Relaxed structures: GeSiO4

One point defect at a time was put into GeSiO4: O vacancy (site 1 of 2); Si vacancy; Si-on-Ge antisite. The perfect cell has 24 atoms. Its lattice was held, and the atoms relaxed.

GeSiO4 (C2221), relaxed in PBE (CP2K):
{"group": "C222_1", "cell": {"a": 7.128, "b": 7.13, "c": 7.104}, "sites": [["Ge", "4a", 0.1885, 0.5, 0.5], ["O", "8c", 0.0399, 0.3113, 0.56], ["O", "8c", 0.1811, 0.0538, 0.7965], ["Si", "4b", 0, 0.188, 0.75]]}

A neutral O vacancy (site 1 of 2) in GeSiO4 (C2221), 24-atom cell, relaxed in r2SCAN (VASP):
23
Lattice="0 -7.0339 0 0 0 -7.0457 6.9393 -3.517 3.5229" pbc="T T T"
O 0.491 -5.832 -6.498
O 2.28 -3.689 -5.823
Si 3.525 -3.41 -4.816
O 1.157 -7.582 -4.632
O 3.788 -4.782 -3.989
O 3.085 -2.261 -3.783
Ge 5.173 -5.732 -3.602
Ge 1.505 -1.625 -3.281
O 6.558 -4.815 -3.11
O 4.675 -6.877 -2.395
Si 0.127 -3.412 -2.308
O 1.997 -7.447 -2.076
Si 6.938 -3.595 -2.111
Si 3.407 -7.086 -1.384
O 1.298 -3.89 -1.324
O 5.585 -3.213 -1.291
O 3.22 -5.732 -0.497
O 3.801 -8.282 -0.365
Ge 5.253 -9.137 0.002
Ge 1.821 -4.853 0.025
O 6.652 -8.074 0.141
O 4.91 -3.008 1.457
O 5.7 -6.52 1.975

A neutral O vacancy (site 1 of 2) in GeSiO4 (C2221), 24-atom cell, relaxed in PBE (CP2K):
23
Lattice="0 -7.1277 0 0 0 -7.1297 7.1043 -3.5638 3.5649" pbc="T T T"
O 0.504 -5.924 -6.558
O 2.341 -3.759 -5.906
Si 3.607 -3.459 -4.907
O 1.163 -7.687 -4.66
O 3.883 -4.84 -4.061
O 3.154 -2.3 -3.868
Ge 5.296 -5.771 -3.634
Ge 1.548 -1.689 -3.315
O 6.71 -4.872 -3.112
O 4.779 -6.962 -2.439
Si 0.13 -3.466 -2.294
O 2.061 -7.572 -2.101
Si 7.102 -3.642 -2.099
Si 3.489 -7.185 -1.433
O 1.323 -3.954 -1.324
O 5.726 -3.234 -1.301
O 3.294 -5.815 -0.535
O 3.896 -8.381 -0.389
Ge 5.373 -9.228 0
Ge 1.868 -4.96 0.03
O 6.802 -8.156 0.16
O 5.013 -3.041 1.461
O 5.855 -6.571 2.006

A neutral Si vacancy in GeSiO4 (C2221), 24-atom cell, spin-polarized, relaxed in r2SCAN (VASP):
{"group": "C2", "cell": {"a": 15.559, "b": 7.046, "c": 7.034, "beta": 116.88}, "sites": [["Ge", "4c", 0.1067, 0.7835, 0.3484], ["Ge", "4c", 0.1238, 0.2307, 0.8042], ["O", "4c", 0.0128, 0.7907, 0.6664], ["O", "4c", 0.0399, 0.3355, 0.8687], ["O", "4c", 0.0727, 0.0503, 0.6056], ["O", "4c", 0.0884, 0.5984, 0.166], ["O", "4c", 0.1467, 0.9804, 0.2593], ["O", "4c", 0.1728, 0.3834, 0.6844], ["O", "4c", 0.2061, 0.7245, 0.5847], ["O", "4c", 0.2187, 0.1222, 0.0161], ["Si", "2a", 0, 0.4686, 0], ["Si", "4c", 0.2461, 0.0481, 0.2547]]}

A neutral Si vacancy in GeSiO4 (C2221), 24-atom cell, spin-polarized, relaxed in PBEsol (GPAW):
{"group": "C2", "cell": {"a": 15.665, "b": 7.046, "c": 7.043, "beta": 116.72}, "sites": [["Ge", "4c", 0.1068, 0.7165, 0.8658], ["Ge", "4c", 0.1242, 0.27, 0.4451], ["O", "4c", 0.012, 0.7122, 0.3598], ["O", "4c", 0.0374, 0.167, 0.212], ["O", "4c", 0.0723, 0.4538, 0.5386], ["O", "4c", 0.0904, 0.9032, 0.0168], ["O", "4c", 0.1443, 0.5168, 0.0362], ["O", "4c", 0.1711, 0.1148, 0.6651], ["O", "4c", 0.2091, 0.7705, 0.834], ["O", "4c", 0.2219, 0.3759, 0.4281], ["Si", "2a", 0, 0.0321, 0], ["Si", "4c", 0.2459, 0.451, 0.2368]]}

A neutral Si vacancy in GeSiO4 (C2221), 24-atom cell, spin-polarized, relaxed in PBE (CP2K):
{"group": "C2", "cell": {"a": 15.896, "b": 7.13, "c": 7.128, "beta": 116.64}, "sites": [["Ge", "4c", 0.1098, 0.7235, 0.8752], ["Ge", "4c", 0.1233, 0.2653, 0.4378], ["O", "4c", 0.0071, 0.7104, 0.3499], ["O", "4c", 0.0352, 0.1656, 0.2092], ["O", "4c", 0.0725, 0.4473, 0.5318], ["O", "4c", 0.0902, 0.9069, 0.0221], ["O", "4c", 0.1474, 0.5257, 0.0443], ["O", "4c", 0.1703, 0.1089, 0.6536], ["O", "4c", 0.2103, 0.7798, 0.843], ["O", "4c", 0.2205, 0.3657, 0.4192], ["Si", "2a", 0, 0.0332, 0], ["Si", "4c", 0.2463, 0.4522, 0.2384]]}

A neutral Si-on-Ge antisite in GeSiO4 (C2221), 24-atom cell, relaxed in r2SCAN (VASP):
{"group": "C2", "cell": {"a": 15.565, "b": 7.034, "c": 7.046, "beta": 116.92}, "sites": [["Ge", "2b", 0, 0.1869, 0.5], ["Ge", "4c", 0.2499, 0.5621, 0.7507], ["O", "4c", 0.0308, 0.8247, 0.2073], ["O", "4c", 0.0326, 0.3323, 0.72], ["O", "4c", 0.0927, 0.5625, 0.0388], ["O", "4c", 0.1001, 0.052, 0.5396], ["O", "4c", 0.1463, 0.6882, 0.5893], ["O", "4c", 0.1496, 0.2035, 0.1073], ["O", "4c", 0.2199, 0.9085, 0.4029], ["O", "4c", 0.2217, 0.4267, 0.9215], ["Si", "2a", 0, 0.6907, 0], ["Si", "4c", 0.1237, 0.8693, 0.4315], ["Si", "4c", 0.1245, 0.3813, 0.9441]]}

A neutral Si-on-Ge antisite in GeSiO4 (C2221), 24-atom cell, relaxed in PBE (CP2K):
{"group": "C2", "cell": {"a": 15.897, "b": 7.128, "c": 7.13, "beta": 116.65}, "sites": [["Ge", "2b", 0, 0.5688, 0.5], ["Ge", "4c", 0.2498, 0.1824, 0.749], ["O", "4c", 0.0319, 0.9286, 0.8583], ["O", "4c", 0.0335, 0.4203, 0.3486], ["O", "4c", 0.0913, 0.1896, 0.1497], ["O", "4c", 0.0996, 0.7, 0.6646], ["O", "4c", 0.1468, 0.0603, 0.7084], ["O", "4c", 0.15, 0.5438, 0.1955], ["O", "4c", 0.2191, 0.8394, 0.0388], ["O", "4c", 0.2208, 0.3199, 0.5223], ["Si", "2a", 0, 0.0643, 0], ["Si", "4c", 0.1238, 0.8809, 0.8216], ["Si", "4c", 0.1244, 0.3685, 0.31]]}
